Li2V3BiO8 (C2/c)

The starting structure is that of Li2Co3SbO8 (R-3m), with Co replaced by V, and Sb replaced by Bi.

Method
VASP relaxed the atoms and the lattice in PBE+U, with PBE PAW potentials (Li_sv, O, V_pv, Bi), a 520 eV cutoff, Gaussian smearing of 0.05 eV, U = 3.25 eV on V d and 4×4×4 k-points along the computed cell's own vectors. r2SCAN was run once at that geometry, with no U, from the same starting spins. The spins are collinear and spin–orbit coupling is left out, so no moment has an orbital part. An atom's moment is the part within a sphere round it, so the atoms' moments needn't add up to the cell's. In a test, such moments on V to Ni lay typically 0.2 to 0.4 μB from measured ordered moments. In a test, a search of spin orders like the one below ended with antiparallel spins for three in four known antiferromagnets, and with parallel ones for seven in eight ferromagnets.

Computing times, on virtual CPUs of a shared Intel Xeon server
Method | k-points | Work | Runs | Total CPU time
PBE+U (VASP) | 4×4×4 | 1 cell of 28 atoms, relaxed | 27 | 42 h
r2SCAN (VASP) | 4×4×4 | 1 cell of 28 atoms, fixed geometry | 1 | 4.1 h
A total includes any relaxation, mostly from another method's geometry, and further runs for band edges, spin states, other properties or references, whose cells and meshes can differ.

The PBE+U formation energy is against the pure elements, each relaxed by the same method but with no U on V. It includes the fitted corrections of Wang et al. (2021) that the Materials Project uses: −0.687 eV for each O and −1.700 eV for each V. In a test on known compounds, such values lay typically 0.05 eV per atom from measured enthalpies, and over 0.18 in one case of ten. It doesn't show whether the crystal is stable against other compounds.

Results
Net spin moment of the 28-atom cell: PBE+U gives 0.00 μB, r2SCAN gives 0.00 μB
Formation energy: PBE+U gives −2.302 eV/atom
Volume: PBE+U gives 12.70 Å³ per atom

In PBE+U the state given has antiparallel spins that cancel, and a gap at the computed k-points. Its spins started with sizes of 3 μB on V. The cell was doubled to hold this order. The crystal was first relaxed from a start with parallel spins, and two other patterns of signs were then tried at that geometry. The lower lay 16 meV per atom of V below the first state, so it was relaxed in its turn and was taken further. The first had parallel spins, with a net moment of 8.00 μB for this cell. An order that wasn't tried may lie lower. While the symmetry was kept, the lowest of these states had partly filled d levels and no gap. So it was relaxed again with no symmetry, which lets the d orbitals fill otherwise. That lowered it by 38 meV per atom, and gave the structure and values here. The orders weren't compared again. Any distortions of under 0.02 Å were then averaged out. The crystal started in the space group R-3m and ended in C2/c. That change may belong to this one state at 0 K, and need not be seen in a sample.

Structure
The crystal is monoclinic (C2/c). Its 28-atom cell in POSCAR format:
Li2V3BiO8
1.0
-6.0363 -0.0325 0.0381
3.0463 5.2113 -0.0381
3.1004 1.79 -11.3683
Li O V Bi
4 16 6 2
Direct
0.9615 0.0477 0.8662
0.5483 0.4608 0.635
0.4517 0.5378 0.3662
0.0385 0.951 0.135
0.6386 0.883 0.4026
0.1087 0.3364 0.4037
0.633 0.3627 0.9119
0.6286 0.3355 0.4014
0.8362 0.1279 0.0998
0.8634 0.1323 0.5893
0.3836 0.138 0.0987
0.837 0.608 0.0976
0.1629 0.3906 0.9037
0.6164 0.8607 0.9026
0.1366 0.8664 0.4119
0.1638 0.8707 0.9014
0.3714 0.6631 0.5998
0.367 0.636 0.0893
0.8913 0.6623 0.5976
0.3614 0.1157 0.5987
0.5 0.9993 0.5006
0 0.4993 0.5006
0 0.9993 0.5006
0 0.4993 0.0006
0.5 0.9993 0.0006
0.5 0.4993 0.0006
0.7375 0.2368 0.2506
0.2625 0.7618 0.7506

Spin moments in μB, in the same order of atoms:
PBE+U: 0.00 0.00 0.00 0.00 0.00 −0.03 0.01 −0.03 0.03 −0.01 0.00 0.03 0.03 0.00 −0.01 0.03 −0.03 0.01 −0.03 0.00 1.07 1.86 1.08 −1.86 −1.07 −1.08 0.00 0.00
r2SCAN: 0.00 0.00 0.00 0.00 0.01 −0.04 0.02 −0.03 0.04 −0.02 −0.01 0.04 0.04 −0.01 −0.02 0.03 −0.04 0.02 −0.04 0.01 1.14 1.71 1.12 −1.71 −1.14 −1.13 0.00 0.00